Relaxed structures: PdTeO3

Biaxial strain was applied to PdTeO3 in the (001) plane. Positive strain is tensile. Indices refer to the conventional cell of the ordered crystal (P21/m). The atoms and the rest of the lattice relaxed, so that the only stress is the imposed one.

PdTeO3 (P21/m), -1% biaxial strain in the (001) plane, relaxed in rVV10:
{"group": "P2_1/m", "cell": {"a": 3.884, "b": 6.386, "c": 6.372, "beta": 100.92}, "sites": [["O", "2e", 0.2977, 0.75, 0.9406], ["O", "4f", 0.2902, 0.0259, 0.3044], ["Pd", "2a", 0, 0, 0], ["Te", "2e", 0.3669, 0.75, 0.6343]]}

PdTeO3 (P21/m), -0.5% biaxial strain in the (001) plane, relaxed in r2SCAN+rVV10:
{"group": "P2_1/m", "cell": {"a": 3.865, "b": 6.214, "c": 6.429, "beta": 103.11}, "sites": [["O", "2e", 0.2913, 0.75, 0.9363], ["O", "4f", 0.3136, 0.0228, 0.2966], ["Pd", "2a", 0, 0, 0], ["Te", "2e", 0.3535, 0.75, 0.6419]]}

PdTeO3 (P21/m), -0.5% biaxial strain in the (001) plane, relaxed in rVV10:
{"group": "P2_1/m", "cell": {"a": 3.904, "b": 6.418, "c": 6.335, "beta": 100.67}, "sites": [["O", "2e", 0.2954, 0.75, 0.9415], ["O", "4f", 0.2898, 0.0271, 0.3046], ["Pd", "2a", 0, 0, 0], ["Te", "2e", 0.3696, 0.75, 0.6343]]}

PdTeO3 (P21/m), +0.5% biaxial strain in the (001) plane, relaxed in r2SCAN+rVV10:
{"group": "P2_1/m", "cell": {"a": 3.903, "b": 6.276, "c": 6.364, "beta": 102.58}, "sites": [["O", "2e", 0.2871, 0.75, 0.9378], ["O", "4f", 0.3124, 0.0253, 0.2964], ["Pd", "2a", 0, 0, 0], ["Te", "2e", 0.3589, 0.75, 0.6423]]}

PdTeO3 (P21/m), +0.5% biaxial strain in the (001) plane, relaxed in rVV10:
{"group": "P2_1/m", "cell": {"a": 3.943, "b": 6.483, "c": 6.259, "beta": 100.14}, "sites": [["O", "2e", 0.2908, 0.75, 0.9431], ["O", "4f", 0.2891, 0.0295, 0.3049], ["Pd", "2a", 0, 0, 0], ["Te", "2e", 0.3748, 0.75, 0.6342]]}

PdTeO3 (P21/m), +1% biaxial strain in the (001) plane, relaxed in rVV10:
{"group": "P2_1/m", "cell": {"a": 3.962, "b": 6.515, "c": 6.221, "beta": 99.87}, "sites": [["O", "2e", 0.2883, 0.75, 0.9439], ["O", "4f", 0.2888, 0.0306, 0.3051], ["Pd", "2a", 0, 0, 0], ["Te", "2e", 0.3774, 0.75, 0.6341]]}

PdTeO3 (P21/m), +1% biaxial strain in the (001) plane, other dimensions held, relaxed in r2SCAN+rVV10:
{"group": "P2_1/m", "cell": {"a": 3.923, "b": 6.307, "c": 6.399, "beta": 102.96}, "sites": [["O", "2e", 0.2832, 0.75, 0.9374], ["O", "4f", 0.3163, 0.0257, 0.2945], ["Pd", "2a", 0, 0, 0], ["Te", "2e", 0.3582, 0.75, 0.6447]]}

PdTeO3 (P21/m), +1% biaxial strain in the (001) plane, other dimensions held, relaxed in rVV10:
{"group": "P2_1/m", "cell": {"a": 3.963, "b": 6.515, "c": 6.299, "beta": 100.51}, "sites": [["O", "2e", 0.287, 0.75, 0.9425], ["O", "4f", 0.293, 0.0297, 0.3027], ["Pd", "2a", 0, 0, 0], ["Te", "2e", 0.3749, 0.75, 0.6368]]}
